Relaxed structures: Y2Cu3Zn4Al

In Y2Cu3Zn4Al, one Al atom in 4 was replaced by Si, Ga or Pb. All runs used one cell of 40 atoms, in which the atoms and the lattice relaxed.

Y2Cu3Zn4Al (P-4m2), relaxed in r2SCAN (doubtful: the k-mesh, or the interpolation on it, may be too coarse):
{"group": "P-4m2", "cell": {"a": 3.953, "c": 10.867}, "sites": [["Al", "1b", 0.5, 0.5, 0], ["Cu", "1a", 0, 0, 0], ["Cu", "2g", 0, 0.5, 0.6368], ["Y", "2g", 0, 0.5, 0.2553], ["Zn", "1c", 0.5, 0.5, 0.5], ["Zn", "1d", 0, 0, 0.5], ["Zn", "2g", 0, 0.5, 0.8574]]}

Y2Cu3Zn4Al (P-4m2), relaxed in PBEsol:
{"group": "P-4m2", "cell": {"a": 3.897, "c": 10.942}, "sites": [["Al", "1b", 0.5, 0.5, 0], ["Cu", "1a", 0, 0, 0], ["Cu", "2g", 0, 0.5, 0.6383], ["Y", "2g", 0, 0.5, 0.2567], ["Zn", "1c", 0.5, 0.5, 0.5], ["Zn", "1d", 0, 0, 0.5], ["Zn", "2g", 0, 0.5, 0.856]]}

Y2Cu3Zn4Al (P-4m2), relaxed in HSE06:
{"group": "P-4m2", "cell": {"a": 3.971, "c": 11.133}, "sites": [["Al", "1b", 0.5, 0.5, 0], ["Cu", "1a", 0, 0, 0], ["Cu", "2g", 0, 0.5, 0.6396], ["Y", "2g", 0, 0.5, 0.2533], ["Zn", "1c", 0.5, 0.5, 0.5], ["Zn", "1d", 0, 0, 0.5], ["Zn", "2g", 0, 0.5, 0.8575]]}

Y2Cu3Zn4Al (P-4m2), relaxed in HSEsol:
{"group": "P-4m2", "cell": {"a": 3.92, "c": 11.015}, "sites": [["Al", "1b", 0.5, 0.5, 0], ["Cu", "1a", 0, 0, 0], ["Cu", "2g", 0, 0.5, 0.6388], ["Y", "2g", 0, 0.5, 0.2546], ["Zn", "1c", 0.5, 0.5, 0.5], ["Zn", "1d", 0, 0, 0.5], ["Zn", "2g", 0, 0.5, 0.8567]]}

Si substituting for Al in Y2Cu3Zn4Al (P-4m2), 1 in 4, relaxed in r2SCAN:
{"group": "I-4m2", "cell": {"a": 7.956, "c": 21.363}, "sites": [["Al", "2b", 0, 0, 0.5], ["Al", "4f", 0, 0.5, 0.5005], ["Cu", "8g", 0.2471, 0.2471, 0.5], ["Cu", "8i", 0, 0.2495, 0.1809], ["Cu", "8i", 0, 0.2497, 0.683], ["Si", "2a", 0, 0, 0], ["Y", "8i", 0, 0.2494, 0.8736], ["Y", "8i", 0, 0.2526, 0.3729], ["Zn", "2c", 0, 0.5, 0.25], ["Zn", "2d", 0, 0.5, 0.75], ["Zn", "4e", 0, 0, 0.2493], ["Zn", "8h", 0.2485, 0.2515, 0.25], ["Zn", "8i", 0, 0.2464, 0.0685], ["Zn", "8i", 0, 0.2499, 0.5717]]}

Si substituting for Al in Y2Cu3Zn4Al (P-4m2), 1 in 4, relaxed in PBEsol:
{"group": "I-4m2", "cell": {"a": 7.835, "c": 21.56}, "sites": [["Al", "2b", 0, 0, 0.5], ["Al", "4f", 0, 0.5, 0.5001], ["Cu", "8g", 0.2488, 0.2488, 0.5], ["Cu", "8i", 0, 0.2494, 0.1801], ["Cu", "8i", 0, 0.2499, 0.6814], ["Si", "2a", 0, 0, 0], ["Y", "8i", 0, 0.2501, 0.8733], ["Y", "8i", 0, 0.252, 0.3728], ["Zn", "2c", 0, 0.5, 0.25], ["Zn", "2d", 0, 0.5, 0.75], ["Zn", "4e", 0, 0, 0.2497], ["Zn", "8h", 0.2491, 0.2509, 0.25], ["Zn", "8i", 0, 0.2462, 0.0695], ["Zn", "8i", 0, 0.2498, 0.5716]]}

Si substituting for Al in Y2Cu3Zn4Al (P-4m2), 1 in 4, relaxed in HSE06:
{"group": "I-4m2", "cell": {"a": 7.984, "c": 21.932}, "sites": [["Al", "2b", 0, 0, 0.5], ["Al", "4f", 0, 0.5, 0.5004], ["Cu", "8g", 0.2479, 0.2479, 0.5], ["Cu", "8i", 0, 0.2494, 0.179], ["Cu", "8i", 0, 0.2498, 0.6809], ["Si", "2a", 0, 0, 0], ["Y", "8i", 0, 0.2496, 0.8755], ["Y", "8i", 0, 0.2527, 0.3747], ["Zn", "2c", 0, 0.5, 0.25], ["Zn", "2d", 0, 0.5, 0.75], ["Zn", "4e", 0, 0, 0.2494], ["Zn", "8h", 0.2488, 0.2512, 0.25], ["Zn", "8i", 0, 0.2466, 0.0682], ["Zn", "8i", 0, 0.2497, 0.5711]]}

Si substituting for Al in Y2Cu3Zn4Al (P-4m2), 1 in 4, relaxed in HSEsol:
{"group": "I-4m2", "cell": {"a": 7.886, "c": 21.676}, "sites": [["Al", "2b", 0, 0, 0.5], ["Al", "4f", 0, 0.5, 0.5003], ["Cu", "8g", 0.2485, 0.2485, 0.5], ["Cu", "8i", 0, 0.2493, 0.1796], ["Cu", "8i", 0, 0.2499, 0.6812], ["Si", "2a", 0, 0, 0], ["Y", "8i", 0, 0.2497, 0.8748], ["Y", "8i", 0, 0.2526, 0.374], ["Zn", "2c", 0, 0.5, 0.25], ["Zn", "2d", 0, 0.5, 0.75], ["Zn", "4e", 0, 0, 0.2496], ["Zn", "8h", 0.2489, 0.2511, 0.25], ["Zn", "8i", 0, 0.2464, 0.0687], ["Zn", "8i", 0, 0.2498, 0.5713]]}

Ga substituting for Al in Y2Cu3Zn4Al (P-4m2), 1 in 4, relaxed in r2SCAN:
{"group": "I-4m2", "cell": {"a": 7.964, "c": 21.416}, "sites": [["Al", "2b", 0, 0, 0.5], ["Al", "4f", 0, 0.5, 0.5006], ["Cu", "8g", 0.2464, 0.2464, 0.5], ["Cu", "8i", 0, 0.2498, 0.6828], ["Cu", "8i", 0, 0.2499, 0.1815], ["Ga", "2a", 0, 0, 0], ["Y", "8i", 0, 0.2495, 0.8731], ["Y", "8i", 0, 0.2511, 0.3726], ["Zn", "2c", 0, 0.5, 0.25], ["Zn", "2d", 0, 0.5, 0.75], ["Zn", "4e", 0, 0, 0.2494], ["Zn", "8h", 0.2492, 0.2508, 0.25], ["Zn", "8i", 0, 0.2493, 0.0696], ["Zn", "8i", 0, 0.2497, 0.5716]]}

Ga substituting for Al in Y2Cu3Zn4Al (P-4m2), 1 in 4, relaxed in PBEsol:
{"group": "I-4m2", "cell": {"a": 7.807, "c": 21.797}, "sites": [["Al", "2b", 0, 0, 0.5], ["Al", "4f", 0, 0.5, 0.5005], ["Cu", "8g", 0.2474, 0.2474, 0.5], ["Cu", "8i", 0, 0.2497, 0.6813], ["Cu", "8i", 0, 0.2498, 0.1804], ["Ga", "2a", 0, 0, 0], ["Y", "8i", 0, 0.2501, 0.872], ["Y", "8i", 0, 0.2508, 0.3719], ["Zn", "2c", 0, 0.5, 0.25], ["Zn", "2d", 0, 0.5, 0.75], ["Zn", "4e", 0, 0, 0.2496], ["Zn", "8h", 0.2494, 0.2506, 0.25], ["Zn", "8i", 0, 0.2492, 0.0709], ["Zn", "8i", 0, 0.2496, 0.5723]]}

Ga substituting for Al in Y2Cu3Zn4Al (P-4m2), 1 in 4, relaxed in HSE06:
{"group": "I-4m2", "cell": {"a": 7.957, "c": 22.179}, "sites": [["Al", "2b", 0, 0, 0.5], ["Al", "4f", 0, 0.5, 0.5006], ["Cu", "8g", 0.2472, 0.2472, 0.5], ["Cu", "8i", 0, 0.2497, 0.6806], ["Cu", "8i", 0, 0.2498, 0.1796], ["Ga", "2a", 0, 0, 0], ["Y", "8i", 0, 0.2501, 0.8739], ["Y", "8i", 0, 0.2509, 0.3737], ["Zn", "2c", 0, 0.5, 0.25], ["Zn", "2d", 0, 0.5, 0.75], ["Zn", "4e", 0, 0, 0.2495], ["Zn", "8h", 0.2494, 0.2506, 0.25], ["Zn", "8i", 0, 0.2495, 0.5715], ["Zn", "8i", 0, 0.2495, 0.0701]]}

Pb substituting for Al in Y2Cu3Zn4Al (P-4m2), 1 in 4, relaxed in r2SCAN:
{"group": "I-4m2", "cell": {"a": 8.011, "c": 21.517}, "sites": [["Al", "2b", 0, 0, 0.5], ["Al", "4f", 0, 0.5, 0.5026], ["Cu", "8g", 0.242, 0.242, 0.5], ["Cu", "8i", 0, 0.2492, 0.1834], ["Cu", "8i", 0, 0.2505, 0.6836], ["Pb", "2a", 0, 0, 0], ["Y", "8i", 0, 0.2462, 0.3704], ["Y", "8i", 0, 0.2516, 0.8706], ["Zn", "2c", 0, 0.5, 0.25], ["Zn", "2d", 0, 0.5, 0.75], ["Zn", "4e", 0, 0, 0.2497], ["Zn", "8h", 0.2497, 0.2503, 0.25], ["Zn", "8i", 0, 0.2491, 0.5725], ["Zn", "8i", 0, 0.2664, 0.0736]]}

Pb substituting for Al in Y2Cu3Zn4Al (P-4m2), 1 in 4, relaxed in PBEsol:
{"group": "I-4m2", "cell": {"a": 7.88, "c": 21.761}, "sites": [["Al", "2b", 0, 0, 0.5], ["Al", "4f", 0, 0.5, 0.5031], ["Cu", "8g", 0.2417, 0.2417, 0.5], ["Cu", "8i", 0, 0.2492, 0.1822], ["Cu", "8i", 0, 0.2509, 0.6824], ["Pb", "2a", 0, 0, 0], ["Y", "8i", 0, 0.2462, 0.3696], ["Y", "8i", 0, 0.2507, 0.8704], ["Zn", "2c", 0, 0.5, 0.25], ["Zn", "2d", 0, 0.5, 0.75], ["Zn", "4e", 0, 0, 0.2498], ["Zn", "8h", 0.25, 0.25, 0.25], ["Zn", "8i", 0, 0.2486, 0.5732], ["Zn", "8i", 0, 0.2674, 0.074]]}

Pb substituting for Al in Y2Cu3Zn4Al (P-4m2), 1 in 4, relaxed in HSE06:
{"group": "I-4m2", "cell": {"a": 8.059, "c": 21.978}, "sites": [["Al", "2b", 0, 0, 0.5], ["Al", "4f", 0, 0.5, 0.5028], ["Cu", "8g", 0.243, 0.243, 0.5], ["Cu", "8i", 0, 0.249, 0.182], ["Cu", "8i", 0, 0.2507, 0.6821], ["Pb", "2a", 0, 0, 0], ["Y", "8i", 0, 0.246, 0.3716], ["Y", "8i", 0, 0.2515, 0.8721], ["Zn", "2c", 0, 0.5, 0.25], ["Zn", "2d", 0, 0.5, 0.75], ["Zn", "4e", 0, 0, 0.2498], ["Zn", "8h", 0.25, 0.25, 0.25], ["Zn", "8i", 0, 0.2488, 0.5721], ["Zn", "8i", 0, 0.2661, 0.0732]]}

Pb substituting for Al in Y2Cu3Zn4Al (P-4m2), 1 in 4, relaxed in HSEsol:
{"group": "I-4m2", "cell": {"a": 7.971, "c": 21.651}, "sites": [["Al", "2b", 0, 0, 0.5], ["Al", "4f", 0, 0.5, 0.5027], ["Cu", "8g", 0.2433, 0.2433, 0.5], ["Cu", "8i", 0, 0.249, 0.1826], ["Cu", "8i", 0, 0.2507, 0.6827], ["Pb", "2a", 0, 0, 0], ["Y", "8i", 0, 0.2464, 0.371], ["Y", "8i", 0, 0.2513, 0.8716], ["Zn", "2c", 0, 0.5, 0.25], ["Zn", "2d", 0, 0.5, 0.75], ["Zn", "4e", 0, 0, 0.2498], ["Zn", "8h", 0.2499, 0.2501, 0.25], ["Zn", "8i", 0, 0.2488, 0.5724], ["Zn", "8i", 0, 0.2656, 0.0734]]}
